Relaxed structures: Ba2Ti2Co2As4O

Biaxial strain was applied to Ba2Ti2Co2As4O in the (001) plane. Positive strain is tensile. The atoms and the rest of the lattice relaxed, so that the only stress is the imposed one.

Ba2Ti2Co2As4O (I4/mmm), spin-polarized, relaxed in PBE (VASP):
{"group": "I4/mmm", "cell": {"a": 4.038, "c": 27.061}, "sites": [["As", "4e", 0, 0, 0.2934], ["As", "4e", 0, 0, 0.4334], ["Ba", "4e", 0, 0, 0.1346], ["Co", "4d", 0, 0.5, 0.25], ["O", "2a", 0, 0, 0], ["Ti", "4c", 0, 0.5, 0]]}

Ba2Ti2Co2As4O (I4/mmm), -1.2% biaxial strain in the (001) plane, spin-polarized, relaxed in PBE (VASP):
{"group": "I4/mmm", "cell": {"a": 3.99, "c": 27.41}, "sites": [["As", "4e", 0, 0, 0.2939], ["As", "4e", 0, 0, 0.4337], ["Ba", "4e", 0, 0, 0.1343], ["Co", "4d", 0, 0.5, 0.25], ["O", "2a", 0, 0, 0], ["Ti", "4c", 0, 0.5, 0]]}

Ba2Ti2Co2As4O (I4/mmm), +1.2% biaxial strain in the (001) plane, spin-polarized, relaxed in PBE (VASP):
{"group": "I4/mmm", "cell": {"a": 4.087, "c": 26.714}, "sites": [["As", "4e", 0, 0, 0.293], ["As", "4e", 0, 0, 0.4332], ["Ba", "4e", 0, 0, 0.1349], ["Co", "4d", 0, 0.5, 0.25], ["O", "2a", 0, 0, 0], ["Ti", "4c", 0, 0.5, 0]]}

Ba2Ti2Co2As4O (I4/mmm), +2.4% biaxial strain in the (001) plane, spin-polarized, relaxed in PBE (VASP):
{"group": "I4/mmm", "cell": {"a": 4.135, "c": 26.37}, "sites": [["As", "4e", 0, 0, 0.2925], ["As", "4e", 0, 0, 0.4329], ["Ba", "4e", 0, 0, 0.1351], ["Co", "4d", 0, 0.5, 0.25], ["O", "2a", 0, 0, 0], ["Ti", "4c", 0, 0.5, 0]]}

Ba2Ti2Co2As4O (I4/mmm), +2.4% biaxial strain in the (001) plane, other dimensions held, spin-polarized, relaxed in PBE (VASP):
{"group": "I4/mmm", "cell": {"a": 4.135, "c": 27.057}, "sites": [["As", "4e", 0, 0, 0.2919], ["As", "4e", 0, 0, 0.434], ["Ba", "4e", 0, 0, 0.135], ["Co", "4d", 0, 0.5, 0.25], ["O", "2a", 0, 0, 0], ["Ti", "4c", 0, 0.5, 0]]}
